Orthorhombic VW3 from first principles

VW3 was derived from TaW3 (Immm) by replacing Ta by V.

Our DFT code relaxed the cell in r2SCAN, with our DFT code's soft PAW datasets, plane waves to 500 eV, Gaussian smearing of 0.1 eV. A copy was also relaxed with PBEsol (our DFT code).

Computing times, on virtual CPUs of a shared Intel Xeon server
Method | k-points | One run
r2SCAN (our DFT code) | 11×11×11 | 92 s on 1 CPU
PBEsol (our DFT code) | 11×11×11 | 61 s on 1 CPU
LAK (VASP) | 11×11×11 | not given
HSE06 (our DFT code) | 9×9×9 | 2.5 min on 4 CPUs
PBEsol+DMFT (w2dynamics) | 12×12×12 | not given
One run is the wall time to compute the 4-atom cell from scratch, at fixed geometry with those k-points, plus any analysis of its bands, orbitals and charges, which differs between methods. DMFT's k-points and times are for primitive cells, which can have fewer atoms, and one run covers its bands and all the iterations of its loop.

The plasma energy is the unscreened one, from the bands' slopes on the Fermi surface, which was sampled on a fine grid of its own, and not on the k-mesh. It is not the plasmon's energy, which is shifted by transitions between bands. Among metals that have been measured, Drude fits to optical data mostly come within 10% of such values for simple and noble metals. They are up to about 40% lower for transition metals and their compounds, and lower still for strongly correlated ones. The mean over directions is a root mean square. Spin-orbit coupling can matter with W: in tests on metals with 5d elements, it lowered the plasma energy by 5% typically and 17% at most. The resistivity is only the part that phonons cause in a perfect, ordered crystal, by the Boltzmann equation with harmonic phonons and no thermal expansion. In tests, half of 74 compounds measured 1.1 to 2 times r2SCAN's value, or 1.2 to 2.1 times PBEsol's, in part from their defects. A quarter measured more, carbides often several times as much, and a few about a third less than was computed. Spin-orbit coupling is left out, and can matter with W: in tests with Ta, W, Re, Ir and Pt, leaving it out put the resistivity 4 to 36% low. The mean over directions is the inverse of the mean conductivity, and is near a polycrystal's value.

Property | Method and value
Formation energy (eV/atom) | r2SCAN gives −0.088, PBEsol gives −0.085
Volume per atom (Å³) | r2SCAN gives 15.22, PBEsol gives 14.99
Resistivity from phonons at 300 K (mean over directions), in μΩ cm | r2SCAN gives 4.43, PBEsol gives 4.09
Drude plasma energy (mean over directions), in eV | r2SCAN gives 6.54, PBEsol gives 6.78

It has no band gap in r2SCAN, and the states at the Fermi level are mainly W d and V d. It has none in HSE06 either. Dynamical mean-field theory (PBEsol+DMFT in w2dynamics; U = 4.9 eV and J = 0.64 eV on V d) describes the paramagnet at 600 K. Such results depend on U and J. The paramagnet is a Fermi liquid. It has a mass enhancement of 1.1 and no large unscreened d moment.

At 0 K, r2SCAN finds no imaginary vibration in a supercell of 256 atoms.

{"space_group": "Immm (No. 71)", "abc_angstrom": [3.127, 4.42, 8.81], "angles": [90, 90, 90], "sites": [["V", "2a", 0, 0, 0], ["W", "2c", 0, 0, 0.5], ["W", "4j", 0.5, 0, 0.249]]}